Relaxed structures: CaMg2Au2

One point defect at a time was put into CaMg2Au2: Ca vacancy; Mg-on-Au antisite; Ca-on-Au antisite. The perfect cell has 30 atoms. Its lattice was held, and the atoms relaxed.

A neutral Ca vacancy in CaMg2Au2 (P4/mmm), 30-atom cell, relaxed in r2SCAN:
{"group": "C2/m", "cell": {"a": 11.902, "b": 12.604, "c": 9.41, "beta": 108.43}, "sites": [["Au", "8j", 0.0831, 0.3917, 0.3301], ["Au", "8j", 0.085, 0.1073, 0.3418], ["Au", "8j", 0.2426, 0.3921, 0.9998], ["Ca", "2b", 0, 0.5, 0], ["Ca", "4i", 0.1664, 0.5, 0.6659], ["Ca", "4i", 0.1674, 0, 0.6693], ["Mg", "4f", 0.25, 0.25, 0.5], ["Mg", "4h", 0, 0.2525, 0.5], ["Mg", "8j", 0.0833, 0.2456, 0.8331], ["Mg", "8j", 0.1666, 0.245, 0.1668]]}

A neutral Ca vacancy in CaMg2Au2 (P4/mmm), 30-atom cell, relaxed in PBEsol:
{"group": "C2/m", "cell": {"a": 11.84, "b": 12.545, "c": 9.36, "beta": 108.43}, "sites": [["Au", "8j", 0.083, 0.3919, 0.3289], ["Au", "8j", 0.0851, 0.1068, 0.3435], ["Au", "8j", 0.2407, 0.3923, 0.9997], ["Ca", "2b", 0, 0.5, 0], ["Ca", "4i", 0.1663, 0.5, 0.6658], ["Ca", "4i", 0.1678, 0, 0.6699], ["Mg", "4f", 0.25, 0.25, 0.5], ["Mg", "4h", 0, 0.2537, 0.5], ["Mg", "8j", 0.0834, 0.2441, 0.8329], ["Mg", "8j", 0.1663, 0.2433, 0.1666]]}

A neutral Mg-on-Au antisite in CaMg2Au2 (P4/mmm), 30-atom cell, relaxed in r2SCAN:
30
Lattice="-4.2081 -4.2081 6.3019 4.2081 4.2081 6.3019 -8.4163 4.2081 0" pbc="T T T"
Au -2.012 2.087 1.359
Au -6.321 2.183 1.367
Mg -4.195 2.106 3.105
Mg -2.101 0.012 3.167
Mg -8.412 2.097 3.158
Mg -0.038 2.116 3.262
Mg -6.306 4.172 3.254
Au -2.104 -2.104 4.928
Au -6.304 2.056 4.933
Au 2.104 2.104 4.939
Au -2.158 2.133 4.953
Ca -8.337 -0.087 6.243
Ca -4.288 0.087 6.243
Ca 0.074 0.081 6.261
Ca -4.204 4.201 6.326
Ca -0.004 4.215 6.326
Ca -4.282 8.335 6.261
Mg -2.104 -2.104 7.503
Au -2.095 2.025 7.668
Au -6.404 2.121 7.661
Au 2.104 2.104 7.688
Mg -6.312 0 9.434
Mg -4.221 2.102 9.407
Mg -2.104 4.208 9.377
Mg -0.004 2.111 9.46
Mg -6.315 4.196 9.469
Mg -2.11 0.037 9.556
Mg -8.378 2.092 9.564
Au -2.113 2.152 11.234
Au -6.258 2.075 11.254

A neutral Mg-on-Au antisite in CaMg2Au2 (P4/mmm), 30-atom cell, relaxed in PBEsol:
30
Lattice="-4.1861 -4.1861 6.2725 4.1861 4.1861 6.2725 -8.3722 4.1861 0" pbc="T T T"
Au -1.995 2.075 1.347
Au -6.29 2.182 1.355
Mg -8.366 2.089 3.142
Mg -4.174 2.098 3.085
Mg -2.092 0.014 3.151
Mg -6.272 4.154 3.247
Mg -0.036 2.104 3.255
Au -2.093 -2.093 4.898
Au -6.27 2.039 4.914
Au -2.155 2.123 4.935
Au 2.093 2.093 4.932
Ca -8.291 -0.087 6.21
Ca -4.267 0.087 6.21
Ca 0.075 0.081 6.23
Ca -4.261 8.291 6.23
Ca -4.181 4.18 6.297
Ca -0.005 4.192 6.297
Mg -2.093 -2.093 7.467
Au -2.082 2.005 7.628
Au -6.377 2.111 7.62
Au 2.093 2.093 7.652
Mg -2.093 4.186 9.326
Mg -6.279 0 9.386
Mg -4.198 2.088 9.357
Mg -0.006 2.097 9.415
Mg -6.28 4.172 9.424
Mg -2.101 0.032 9.519
Mg -8.336 2.082 9.528
Au -6.218 2.063 11.208
Au -2.102 2.147 11.187

A neutral Ca-on-Au antisite in CaMg2Au2 (P4/mmm), 30-atom cell, relaxed in r2SCAN:
30
Lattice="-4.2081 -4.2081 6.3019 4.2081 4.2081 6.3019 -8.4163 4.2081 0" pbc="T T T"
Au -1.836 2.096 1.35
Au -6.315 2.333 1.371
Mg -4.18 2.108 3.045
Mg -2.087 0.033 3.137
Mg -8.407 2.079 3.119
Mg -0.097 2.15 3.423
Mg -6.295 4.106 3.412
Au -2.104 -2.104 4.8
Au -6.328 1.967 4.931
Au 2.104 2.104 4.903
Au -2.238 2.163 4.975
Ca -8.299 -0.147 6.174
Ca -4.326 0.147 6.174
Ca 0.117 0.137 6.234
Ca -4.325 8.279 6.234
Ca -4.216 4.194 6.357
Ca 0.008 4.223 6.357
Ca -2.104 -2.104 7.553
Au -2.101 1.876 7.673
Au -6.58 2.112 7.652
Au 2.104 2.104 7.658
Mg -4.236 2.1 9.346
Mg -2.104 4.208 9.266
Mg -6.312 0 9.407
Mg -0.009 2.129 9.42
Mg -6.329 4.175 9.439
Mg -2.121 0.102 9.713
Mg -8.319 2.058 9.725
Au -2.088 2.242 11.233
Au -6.179 2.045 11.277

A neutral Ca-on-Au antisite in CaMg2Au2 (P4/mmm), 30-atom cell, relaxed in PBEsol:
30
Lattice="-4.1861 -4.1861 6.2725 4.1861 4.1861 6.2725 -8.3722 4.1861 0" pbc="T T T"
Au -1.834 2.081 1.334
Au -6.287 2.321 1.358
Mg -4.159 2.095 3.021
Mg -2.079 0.032 3.126
Mg -8.363 2.072 3.107
Mg -0.095 2.133 3.408
Mg -6.26 4.09 3.398
Au -2.093 -2.093 4.796
Au -6.289 1.944 4.908
Au 2.093 2.093 4.901
Au -2.237 2.155 4.955
Ca -8.259 -0.139 6.147
Ca -4.299 0.139 6.147
Ca 0.114 0.132 6.203
Ca -4.3 8.24 6.203
Ca -4.196 4.176 6.324
Ca 0.01 4.196 6.324
Ca -2.093 -2.093 7.527
Au -2.085 1.865 7.63
Au -6.539 2.106 7.607
Au 2.093 2.093 7.626
Mg -2.093 4.186 9.207
Mg -4.213 2.091 9.294
Mg -6.279 0 9.358
Mg -0.009 2.114 9.379
Mg -6.293 4.154 9.399
Mg -2.112 0.096 9.671
Mg -8.277 2.053 9.681
Au -6.135 2.031 11.228
Au -2.084 2.242 11.181
